Orthorhombic Sc4CuAg3O8 from first principles

Sc4CuAg3O8 was derived from ScCuO2 (P63/mmc) by replacing 75% of the Cu by Ag in an ordered pattern.

r2SCAN: meta-GGA DFT (VASP), gave the structure
HSE06: hybrid DFT (VASP), at the r2SCAN geometry
PBEsol: plane-wave DFT (Quantum ESPRESSO), relaxed for itself
SevenNet-0: machine-learned potential, relaxed for itself

Computing times, on virtual CPUs of a shared Intel Xeon server
Method | k-points | One run
r2SCAN (VASP) | 8×8×8 | not given
PBEsol (Quantum ESPRESSO) | 8×8×8 | 7.9 min on 16 CPUs
HSE06 (VASP) | 4×4×4 | not given
SevenNet-0 | n/a | under 1 s on 1 CPU
One run is the wall time to compute the 16-atom cell from scratch, at fixed geometry with those k-points, plus any analysis of its bands, orbitals and charges, which differs between methods.

Property | Method and value
Band gap (eV) | r2SCAN gives 2.14, HSE06 gives 3.25, PBEsol gives 1.95
Formation energy (eV/atom) | r2SCAN gives −2.546, PBEsol gives −2.353, SevenNet-0 gives −2.341
Volume per atom (Å³) | r2SCAN gives 13.60, PBEsol gives 13.27, SevenNet-0 gives 13.93
Bulk modulus (GPa) | SevenNet-0 gives 126
Harmonic-mean electron mass (m_e) | r2SCAN gives 0.688
Harmonic-mean hole mass (m_e) | r2SCAN gives 1.72

In r2SCAN the gap is indirect; the valence edge is mainly Cu d.

At 0 K, SevenNet-0 finds no imaginary vibration in a supercell of 32 atoms. Its r2SCAN energy of mixing from ScCuO2 and ScAgO2 in the P63/mmc structure is +7 meV/atom.

The crystal is orthorhombic, Imm2 (No. 44), with a = 3.218 Å, b = 24.304 Å, c = 5.566 Å. Its sites are O 4d (0, 0.1652, 0.672), 4d (0, 0.3359, 0.660), 4d (0, 0.0837, 0.337), 4d (0, 0.4234, 0.330); Sc 4d (0, 0.1205, 0.999), 4d (0, 0.3757, 0.000); Ag 4d (0, 0.2506, 0.666), 2a (0, 0, 0.345); Cu 2b (0, 1/2, 0.327). Sc has 6 O at 2.09 to 2.17 Å.